Crystal record: Si2H7N3O2 (P-1)

This crystal was derived from C2H7N3O2 (P-1) by replacing C by Si.

The geometry is from r2SCAN+D3(BJ) (our DFT code, 500 eV cutoff) under symmetry constraints. Values from the hybrid HSE06+D3(BJ) (our DFT code) follow a separate relaxation.

Computing times, on virtual CPUs of a shared AMD EPYC server
Method | k-points | One run
r2SCAN+D3(BJ) (our DFT code) | 5×3×3 | 67 s on 1 CPU
r2SCAN+D3(BJ) (VASP) | 5×3×3 | not given
mBJ (VASP) | 5×3×3 | not given
TASK (VASP) | 5×3×3 | not given
DD-PBE0 (VASP) | 3×2×2 | not given
HSE06+D3(BJ) (our DFT code) | 4×3×3 | 77 s on 2 CPUs
One run is the wall time to compute the 28-atom cell from scratch, at fixed geometry with those k-points, plus any analysis of its bands, orbitals and charges, which differs between methods. One run of DD-PBE0 (VASP) leaves out the run for its permittivity. Semilocal runs correct the energies, forces and stresses of HSE06+D3(BJ) (our DFT code) for a coarse k-mesh, and a single run's time leaves them out.

An atom moved by 1.1 Å as the cell relaxed, so its bonds may not be those that it was built with. HSE06+D3(BJ) (our DFT code): In tests on layered crystals, this functional made a layer's own lattice about 1% too small, and put the layers about 3% too close. The HSE06+D3(BJ) k-mesh is coarse, which can put its gap about 0.05 eV off.

The crystal is triclinic, P-1 (No. 2), with a = 4.631 Å, b = 6.753 Å, c = 9.880 Å, α = 73.2°, β = 87.8°, γ = 89.0°. Its sites are H 2i (0.471, 0.071, 0.315), 2i (0.839, 0.158, 0.454), 2i (0.373, 0.297, 0.666), 2i (0.189, 0.507, 0.408), 2i (0.156, 0.549, 0.114), 2i (0.178, 0.783, 0.142), 2i (0.452, 0.699, 0.058); Si 2i (0.688, 0.228, 0.319), 2i (0.446, 0.538, 0.310); N 2i (0.054, 0.141, 0.145), 2i (0.926, 0.300, 0.170), 2i (0.296, 0.653, 0.137); O 2i (0.229, 0.163, 0.042), 2i (0.003, 0.960, 0.225).

At 0 K, rVV10 in our DFT code finds it unstable against strain.

Band gap (eV): r2SCAN+D3(BJ) gives 3.81, HSE06+D3(BJ) gives 5.13
Formation energy (eV/atom): r2SCAN+D3(BJ) gives −0.209, HSE06+D3(BJ) gives −0.195
Volume per atom (Å³): r2SCAN+D3(BJ) gives 10.56, HSE06+D3(BJ) gives 10.65
Harmonic-mean electron mass (m_e): r2SCAN+D3(BJ) gives 3.002, HSE06+D3(BJ) gives 2.446

In r2SCAN+D3(BJ) the valence edge is mainly O p and N p; the conduction edge is mainly N p and O p. mBJ in the program VASP disagrees on the harmonic-mean electron mass, giving 4.472 m_e. The hybrid DD-PBE0 in the program VASP disagrees on the band gap, giving 6.68 eV. The machine-learned potential SevenNet-l3i5+D3(BJ) has no result, as it relaxes the crystal to another structure.